Relaxed structures: Si3Ge2Sn

In Si3Ge2Sn, one Si atom in 12 (next to 3 Si and 1 Sn) was replaced by B or Al. All runs used one cell of 24 atoms, in which the atoms and the lattice relaxed.

B substituting for Si (next to 3 Si and 1 Sn) in Si3Ge2Sn (P3m1), 1 in 12, relaxed in PBE (GPAW):
{"group": "P3m1", "cell": {"a": 7.954, "c": 10.027}, "sites": [["B", "1a", 0, 0, 0.1445], ["Ge", "1b", "1/3", "2/3", 0.8335], ["Ge", "1c", "2/3", "1/3", 0.5256], ["Ge", "3d", 0.1603, 0.3206, 0.5171], ["Ge", "3d", 0.33, 0.165, 0.8435], ["Si", "1b", "1/3", "2/3", 0.0792], ["Si", "1c", "2/3", "1/3", 0.7668], ["Si", "3d", 0.1648, 0.3296, 0.7567], ["Si", "3d", 0.3025, 0.1513, 0.0863], ["Si", "3d", 0.5015, 0.003, 0.1468], ["Sn", "1a", 0, 0, 0.3774], ["Sn", "3d", 0.0019, 0.501, 0.4072]]}

Al substituting for Si (next to 3 Si and 1 Sn) in Si3Ge2Sn (P3m1), 1 in 12, relaxed in PBE (GPAW):
{"group": "P3m1", "cell": {"a": 8.106, "c": 10.14}, "sites": [["Al", "1a", 0, 0, 0.1445], ["Ge", "1b", "1/3", "2/3", 0.8395], ["Ge", "1c", "2/3", "1/3", 0.5155], ["Ge", "3d", 0.1657, 0.3314, 0.5236], ["Ge", "3d", 0.3375, 0.1688, 0.8369], ["Si", "1b", "1/3", "2/3", 0.0801], ["Si", "1c", "2/3", "1/3", 0.7524], ["Si", "3d", 0.167, 0.3341, 0.7614], ["Si", "3d", 0.3379, 0.169, 0.0782], ["Si", "3d", 0.5017, 0.0035, 0.1465], ["Sn", "1a", 0, 0, 0.4079], ["Sn", "3d", 0.003, 0.5015, 0.4068]]}
